Hexagonal TiMoCN from first principles

This crystal was modelled from WMoCN (P63mc; itself made from MoN by substitution) by replacing W by Ti.

The geometry is from PBE (VASP, 520 eV cutoff) under symmetry constraints. Single-point runs followed with r2SCAN (VASP). Values from the machine-learned potential PET-OMat-S follow a separate relaxation.

Computing times, on virtual CPUs of a shared server
Method | k-points | One run
PBE (VASP) | 15×15×4 | 3.4 min on 2 CPUs
r2SCAN (VASP) | 15×15×4 | 9.9 min on 4 CPUs
PET-OMat-S | n/a | under 1 s on 1 CPU
One run is the wall time to compute the 8-atom cell from scratch, at fixed geometry with those k-points, plus any analysis of its bands, orbitals and charges, which differs between methods.

The density of states is a broadened average over interpolated bands, and can be 20% or more from the value at the Fermi level itself. The formation energy's elemental references include diamond-cubic C. Bulk TiMoCN was computed with parallel spins. At its relaxed geometry under PBE, one antiparallel start ends about 25 meV per magnetic atom higher, and no other order was tried.

The crystal is hexagonal (P63mc). Its primitive cell in POSCAR format:
TiMoCN
1.0
1.4599 -2.5286 0
1.4599 2.5286 0
0 0 11.187
C N Mo Ti
2 2 2 2
Direct
0.6667 0.3333 0.377
0.3333 0.6667 0.877
0.3333 0.6667 0.6257
0.6667 0.3333 0.1257
0 0 0.4984
0 0 0.9984
0 0 0.7488
0 0 0.2488

Property | Method and value
Formation energy (eV/atom) | PBE gives −0.525, PET-OMat-S gives −0.576
Spin moment per atom (μB) | PBE gives 0.23, r2SCAN gives 0.27
Volume per atom (Å³) | PBE gives 10.32, PET-OMat-S gives 10.26
Bulk modulus (GPa) | PET-OMat-S gives 269
Density of states at E_F (states/eV per atom) | PBE gives 0.55, r2SCAN gives 0.35

It has no band gap in PBE, and the states at the Fermi level are mainly Mo d and Ti d.

At 0 K, PET-OMat-S finds it unstable, with imaginary vibration in a supercell of 32 atoms (down to 54i cm⁻¹).